Relaxed structures: AgIn2

Superlattices of AgIn2 and AuIn2 were built with (0001) interfaces. Each has n planes of Ag and then n of Au, and n was varied. Each stands free: its atoms and lattice relaxed, so the two kinds of layer share one in-plane lattice. The two pure crystals are given unstrained, in the same structure.

AgIn2 (P63/mmc), relaxed in r2SCAN (our DFT code):
{"group": "P6_3/mmc", "cell": {"a": 3.391, "c": 13.584}, "sites": [["Ag", "2b", 0, 0, 0.25], ["In", "4f", "1/3", "2/3", 0.0918]]}

AgIn2 (P63/mmc), relaxed in optB88-vdW (VASP):
{"group": "P6_3/mmc", "cell": {"a": 3.449, "c": 13.691}, "sites": [["Ag", "2b", 0, 0, 0.25], ["In", "4f", "1/3", "2/3", 0.0926]]}

AgIn2 (P63/mmc), relaxed in r2SCAN+SOC (our DFT code):
{"group": "P6_3/mmc", "cell": {"a": 3.387, "c": 13.577}, "sites": [["Ag", "2b", 0, 0, 0.25], ["In", "4f", "1/3", "2/3", 0.0918]]}

AgIn2 (P63/mmc), relaxed in HSE06 (our DFT code):
{"group": "P6_3/mmc", "cell": {"a": 3.403, "c": 13.666}, "sites": [["Ag", "2b", 0, 0, 0.25], ["In", "4f", "1/3", "2/3", 0.0908]]}

AgIn2 (P63/mmc), relaxed in HSE12s (our DFT code):
{"group": "P6_3/mmc", "cell": {"a": 3.403, "c": 13.715}, "sites": [["Ag", "2b", 0, 0, 0.25], ["In", "4f", "1/3", "2/3", 0.0905]]}

AgAuIn4 (P-6m2), 1 + 1 superlattice, relaxed in PBEsol (our DFT code):
{"group": "P-6m2", "cell": {"a": 3.403, "c": 13.202}, "sites": [["Ag", "1b", 0, 0, 0.5], ["Au", "1a", 0, 0, 0], ["In", "2h", "1/3", "2/3", 0.1538], ["In", "2i", "2/3", "1/3", 0.341]]}

AgAuIn4 (P-6m2), 1 + 1 superlattice, relaxed in optB88-vdW (VASP):
{"group": "P-6m2", "cell": {"a": 3.562, "c": 13.16}, "sites": [["Ag", "1b", 0, 0, 0.5], ["Au", "1a", 0, 0, 0], ["In", "2h", "1/3", "2/3", 0.1523], ["In", "2i", "2/3", "1/3", 0.3418]]}

AgAuIn4 (P-6m2), 1 + 1 superlattice, relaxed in r2SCAN+SOC (our DFT code):
{"group": "P-6m2", "cell": {"a": 3.464, "c": 13.163}, "sites": [["Ag", "1b", 0, 0, 0.5], ["Au", "1a", 0, 0, 0], ["In", "2h", "1/3", "2/3", 0.152], ["In", "2i", "2/3", "1/3", 0.3404]]}

AgAuIn4 (P-6m2), 1 + 1 superlattice, relaxed in HSE06 (our DFT code):
{"group": "P-6m2", "cell": {"a": 3.449, "c": 13.35}, "sites": [["Ag", "1b", 0, 0, 0.5], ["Au", "1a", 0, 0, 0], ["In", "2h", "1/3", "2/3", 0.1529], ["In", "2i", "2/3", "1/3", 0.3386]]}

AgAuIn4 (P-6m2), 1 + 1 superlattice, relaxed in HSE12s (our DFT code):
{"group": "P-6m2", "cell": {"a": 3.447, "c": 13.378}, "sites": [["Ag", "1b", 0, 0, 0.5], ["Au", "1a", 0, 0, 0], ["In", "2h", "1/3", "2/3", 0.1529], ["In", "2i", "2/3", "1/3", 0.3379]]}

AgAuIn4 (P-3m1), 2 + 2 superlattice, unstable to distortion according to a learned potential, relaxed in PBEsol (our DFT code):
{"group": "P-3m1", "cell": {"a": 3.43, "c": 26.124}, "sites": [["Ag", "2c", 0, 0, 0.374], ["Au", "2c", 0, 0, 0.1241], ["In", "2d", "1/3", "2/3", 0.2948], ["In", "2d", "1/3", "2/3", 0.453], ["In", "2d", "1/3", "2/3", 0.7992], ["In", "2d", "1/3", "2/3", 0.9527]]}

AgAuIn4 (P-3m1), 2 + 2 superlattice, unstable to distortion according to a learned potential, relaxed in r2SCAN+SOC (our DFT code):
{"group": "P-3m1", "cell": {"a": 3.5, "c": 25.972}, "sites": [["Ag", "2c", 0, 0, 0.3733], ["Au", "2c", 0, 0, 0.1236], ["In", "2d", "1/3", "2/3", 0.2939], ["In", "2d", "1/3", "2/3", 0.4527], ["In", "2d", "1/3", "2/3", 0.8007], ["In", "2d", "1/3", "2/3", 0.9523]]}

AgAuIn4 (P-3m1), 2 + 2 superlattice, unstable to distortion according to a learned potential, relaxed in HSE06 (our DFT code):
{"group": "P-3m1", "cell": {"a": 3.44, "c": 26.851}, "sites": [["Ag", "2c", 0, 0, 0.3725], ["Au", "2c", 0, 0, 0.1228], ["In", "2d", "1/3", "2/3", 0.2922], ["In", "2d", "1/3", "2/3", 0.4529], ["In", "2d", "1/3", "2/3", 0.8013], ["In", "2d", "1/3", "2/3", 0.9533]]}

AgAuIn4 (P-3m1), 2 + 2 superlattice, unstable to distortion according to a learned potential, relaxed in HSE12s (our DFT code):
{"group": "P-3m1", "cell": {"a": 3.433, "c": 26.981}, "sites": [["Ag", "2c", 0, 0, 0.3722], ["Au", "2c", 0, 0, 0.1225], ["In", "2d", "1/3", "2/3", 0.2917], ["In", "2d", "1/3", "2/3", 0.453], ["In", "2d", "1/3", "2/3", 0.8016], ["In", "2d", "1/3", "2/3", 0.9535]]}

AgAuIn4 (P-6m2), 3 + 3 superlattice, relaxed in r2SCAN (our DFT code):
{"group": "P-6m2", "cell": {"a": 3.46, "c": 39.652}, "sites": [["Ag", "1b", 0, 0, 0.5], ["Ag", "2g", 0, 0, 0.331], ["Au", "1a", 0, 0, 0], ["Au", "2g", 0, 0, 0.1643], ["In", "2h", "1/3", "2/3", 0.1135], ["In", "2h", "1/3", "2/3", 0.2152], ["In", "2h", "1/3", "2/3", 0.4469], ["In", "2i", "2/3", "1/3", 0.0508], ["In", "2i", "2/3", "1/3", 0.2779], ["In", "2i", "2/3", "1/3", 0.3842]]}

AgAuIn4 (P-6m2), 3 + 3 superlattice, relaxed in PBEsol (our DFT code):
{"group": "P-6m2", "cell": {"a": 3.403, "c": 39.602}, "sites": [["Ag", "1b", 0, 0, 0.5], ["Ag", "2g", 0, 0, 0.3316], ["Au", "1a", 0, 0, 0], ["Au", "2g", 0, 0, 0.1649], ["In", "2h", "1/3", "2/3", 0.1137], ["In", "2h", "1/3", "2/3", 0.2161], ["In", "2h", "1/3", "2/3", 0.447], ["In", "2i", "2/3", "1/3", 0.0512], ["In", "2i", "2/3", "1/3", 0.2786], ["In", "2i", "2/3", "1/3", 0.3846]]}

AgAuIn4 (P-6m2), 3 + 3 superlattice, relaxed in r2SCAN+SOC (our DFT code):
{"group": "P-6m2", "cell": {"a": 3.457, "c": 39.562}, "sites": [["Ag", "1b", 0, 0, 0.5], ["Ag", "2g", 0, 0, 0.3308], ["Au", "1a", 0, 0, 0], ["Au", "2g", 0, 0, 0.1641], ["In", "2h", "1/3", "2/3", 0.1134], ["In", "2h", "1/3", "2/3", 0.2147], ["In", "2h", "1/3", "2/3", 0.4468], ["In", "2i", "2/3", "1/3", 0.0506], ["In", "2i", "2/3", "1/3", 0.2775], ["In", "2i", "2/3", "1/3", 0.384]]}

AgAuIn4 (P-6m2), 3 + 3 superlattice, relaxed in HSE06 (our DFT code):
{"group": "P-6m2", "cell": {"a": 3.437, "c": 40.36}, "sites": [["Ag", "1b", 0, 0, 0.5], ["Ag", "2g", 0, 0, 0.3302], ["Au", "1a", 0, 0, 0], ["Au", "2g", 0, 0, 0.1637], ["In", "2h", "1/3", "2/3", 0.1131], ["In", "2h", "1/3", "2/3", 0.2141], ["In", "2h", "1/3", "2/3", 0.4465], ["In", "2i", "2/3", "1/3", 0.0506], ["In", "2i", "2/3", "1/3", 0.2768], ["In", "2i", "2/3", "1/3", 0.3837]]}

AgAuIn4 (P-6m2), 3 + 3 superlattice, relaxed in HSE12s (our DFT code):
{"group": "P-6m2", "cell": {"a": 3.432, "c": 40.51}, "sites": [["Ag", "1b", 0, 0, 0.5], ["Ag", "2g", 0, 0, 0.3298], ["Au", "1a", 0, 0, 0], ["Au", "2g", 0, 0, 0.1633], ["In", "2h", "1/3", "2/3", 0.1128], ["In", "2h", "1/3", "2/3", 0.2138], ["In", "2h", "1/3", "2/3", 0.4463], ["In", "2i", "2/3", "1/3", 0.0506], ["In", "2i", "2/3", "1/3", 0.2763], ["In", "2i", "2/3", "1/3", 0.3835]]}

AgAuIn4 (P-3m1), 4 + 4 superlattice, relaxed in r2SCAN (our DFT code):
{"group": "P-3m1", "cell": {"a": 3.461, "c": 52.853}, "sites": [["Ag", "2c", 0, 0, 0.31], ["Ag", "2c", 0, 0, 0.4366], ["Au", "2c", 0, 0, 0.0617], ["Au", "2c", 0, 0, 0.185], ["In", "2d", "1/3", "2/3", 0.0236], ["In", "2d", "1/3", "2/3", 0.0998], ["In", "2d", "1/3", "2/3", 0.2702], ["In", "2d", "1/3", "2/3", 0.3498], ["In", "2d", "1/3", "2/3", 0.5235], ["In", "2d", "1/3", "2/3", 0.6032], ["In", "2d", "1/3", "2/3", 0.7769], ["In", "2d", "1/3", "2/3", 0.8531]]}

AgAuIn4 (P-3m1), 4 + 4 superlattice, relaxed in PBEsol (our DFT code):
{"group": "P-3m1", "cell": {"a": 3.394, "c": 53.012}, "sites": [["Ag", "2c", 0, 0, 0.3106], ["Ag", "2c", 0, 0, 0.4369], ["Au", "2c", 0, 0, 0.0619], ["Au", "2c", 0, 0, 0.1856], ["In", "2d", "1/3", "2/3", 0.0235], ["In", "2d", "1/3", "2/3", 0.1003], ["In", "2d", "1/3", "2/3", 0.2709], ["In", "2d", "1/3", "2/3", 0.3503], ["In", "2d", "1/3", "2/3", 0.5234], ["In", "2d", "1/3", "2/3", 0.6028], ["In", "2d", "1/3", "2/3", 0.776], ["In", "2d", "1/3", "2/3", 0.8528]]}

AgAuIn4 (P-3m1), 4 + 4 superlattice, relaxed in r2SCAN+SOC (our DFT code):
{"group": "P-3m1", "cell": {"a": 3.459, "c": 52.73}, "sites": [["Ag", "2c", 0, 0, 0.3097], ["Ag", "2c", 0, 0, 0.4365], ["Au", "2c", 0, 0, 0.0616], ["Au", "2c", 0, 0, 0.1847], ["In", "2d", "1/3", "2/3", 0.0236], ["In", "2d", "1/3", "2/3", 0.0995], ["In", "2d", "1/3", "2/3", 0.2698], ["In", "2d", "1/3", "2/3", 0.3496], ["In", "2d", "1/3", "2/3", 0.5235], ["In", "2d", "1/3", "2/3", 0.6034], ["In", "2d", "1/3", "2/3", 0.7773], ["In", "2d", "1/3", "2/3", 0.8533]]}

AgAuIn4 (P-3m1), 4 + 4 superlattice, relaxed in HSE06 (our DFT code):
{"group": "P-3m1", "cell": {"a": 3.428, "c": 53.986}, "sites": [["Ag", "2c", 0, 0, 0.3089], ["Ag", "2c", 0, 0, 0.4363], ["Au", "2c", 0, 0, 0.0614], ["Au", "2c", 0, 0, 0.1841], ["In", "2d", "1/3", "2/3", 0.0234], ["In", "2d", "1/3", "2/3", 0.0994], ["In", "2d", "1/3", "2/3", 0.2689], ["In", "2d", "1/3", "2/3", 0.349], ["In", "2d", "1/3", "2/3", 0.5236], ["In", "2d", "1/3", "2/3", 0.6038], ["In", "2d", "1/3", "2/3", 0.778], ["In", "2d", "1/3", "2/3", 0.8538]]}

AgAuIn4 (P-3m1), 4 + 4 superlattice, relaxed in HSE12s (our DFT code):
{"group": "P-3m1", "cell": {"a": 3.425, "c": 54.158}, "sites": [["Ag", "2c", 0, 0, 0.3085], ["Ag", "2c", 0, 0, 0.4361], ["Au", "2c", 0, 0, 0.0613], ["Au", "2c", 0, 0, 0.1837], ["In", "2d", "1/3", "2/3", 0.0234], ["In", "2d", "1/3", "2/3", 0.0992], ["In", "2d", "1/3", "2/3", 0.2684], ["In", "2d", "1/3", "2/3", 0.3487], ["In", "2d", "1/3", "2/3", 0.5236], ["In", "2d", "1/3", "2/3", 0.6041], ["In", "2d", "1/3", "2/3", 0.7785], ["In", "2d", "1/3", "2/3", 0.8542]]}

AuIn2 (P63/mmc), relaxed in r2SCAN (our DFT code):
{"group": "P6_3/mmc", "cell": {"a": 3.569, "c": 12.716}, "sites": [["Au", "2b", 0, 0, 0.25], ["In", "4f", "1/3", "2/3", 0.0967]]}

AuIn2 (P63/mmc), relaxed in PBEsol (our DFT code):
{"group": "P6_3/mmc", "cell": {"a": 3.478, "c": 12.842}, "sites": [["Au", "2b", 0, 0, 0.25], ["In", "4f", "1/3", "2/3", 0.0956]]}

AuIn2 (P63/mmc), relaxed in r2SCAN+SOC (our DFT code):
{"group": "P6_3/mmc", "cell": {"a": 3.565, "c": 12.669}, "sites": [["Au", "2b", 0, 0, 0.25], ["In", "4f", "1/3", "2/3", 0.097]]}

AuIn2 (P63/mmc), relaxed in HSE06 (our DFT code):
{"group": "P6_3/mmc", "cell": {"a": 3.508, "c": 13.016}, "sites": [["Au", "2b", 0, 0, 0.25], ["In", "4f", "1/3", "2/3", 0.0957]]}

AuIn2 (P63/mmc), relaxed in HSE12s (our DFT code):
{"group": "P6_3/mmc", "cell": {"a": 3.503, "c": 13.031}, "sites": [["Au", "2b", 0, 0, 0.25], ["In", "4f", "1/3", "2/3", 0.0955]]}
